Relaxed structures: Au3Cu

In Au3Cu, a fraction x of the Cu atoms was replaced by Zn. Every composition used one cell of 16 atoms with 4 of these sites, and the atoms and the lattice relaxed.

Au3Cu (Pm-3m), relaxed in SG4 (VASP):
{"group": "Pm-3m", "cell": {"a": 3.968}, "sites": [["Au", "3c", 0, 0.5, 0.5], ["Cu", "1a", 0, 0, 0]]}

Au12ZnCu3 (Im-3m), relaxed in PBEsol (VASP):
{"group": "Im-3m", "cell": {"a": 7.968}, "sites": [["Au", "24h", 0, 0.2505, 0.2505], ["Cu", "6b", 0, 0, 0.5], ["Zn", "2a", 0, 0, 0]]}

Au12ZnCu3 (Im-3m), relaxed in SG4 (VASP):
{"group": "Im-3m", "cell": {"a": 7.96}, "sites": [["Au", "24h", 0, 0.2505, 0.2505], ["Cu", "6b", 0, 0, 0.5], ["Zn", "2a", 0, 0, 0]]}

Au6ZnCu (P4/mmm), relaxed in r2SCAN (VASP):
{"group": "P4/mmm", "cell": {"a": 5.686, "c": 4.061}, "sites": [["Au", "2f", 0, 0.5, 0], ["Au", "4k", 0.2511, 0.2511, 0.5], ["Cu", "1c", 0.5, 0.5, 0], ["Zn", "1a", 0, 0, 0]]}

Au6ZnCu (P4/mmm), relaxed in PBEsol (VASP):
{"group": "P4/mmm", "cell": {"a": 5.644, "c": 4.007}, "sites": [["Au", "2f", 0, 0.5, 0], ["Au", "4k", 0.2513, 0.2513, 0.5], ["Cu", "1c", 0.5, 0.5, 0], ["Zn", "1a", 0, 0, 0]]}

Au6ZnCu (P4/mmm), relaxed in SG4 (VASP):
{"group": "P4/mmm", "cell": {"a": 5.64, "c": 4.001}, "sites": [["Au", "2f", 0, 0.5, 0], ["Au", "4k", 0.2512, 0.2512, 0.5], ["Cu", "1c", 0.5, 0.5, 0], ["Zn", "1a", 0, 0, 0]]}

Au12Zn3Cu (Im-3m), relaxed in PBEsol (VASP):
{"group": "Im-3m", "cell": {"a": 8.017}, "sites": [["Au", "24h", 0, 0.2493, 0.2493], ["Cu", "2a", 0, 0, 0], ["Zn", "6b", 0, 0, 0.5]]}

Au12Zn3Cu (Im-3m), relaxed in SG4 (VASP):
{"group": "Im-3m", "cell": {"a": 8.007}, "sites": [["Au", "24h", 0, 0.2493, 0.2493], ["Cu", "2a", 0, 0, 0], ["Zn", "6b", 0, 0, 0.5]]}

Au3Zn (Pm-3m), relaxed in r2SCAN (VASP):
{"group": "Pm-3m", "cell": {"a": 4.056}, "sites": [["Au", "3c", 0, 0.5, 0.5], ["Zn", "1a", 0, 0, 0]]}

Au3Zn (Pm-3m), relaxed in SG4 (VASP):
{"group": "Pm-3m", "cell": {"a": 4.014}, "sites": [["Au", "3c", 0, 0.5, 0.5], ["Zn", "1a", 0, 0, 0]]}
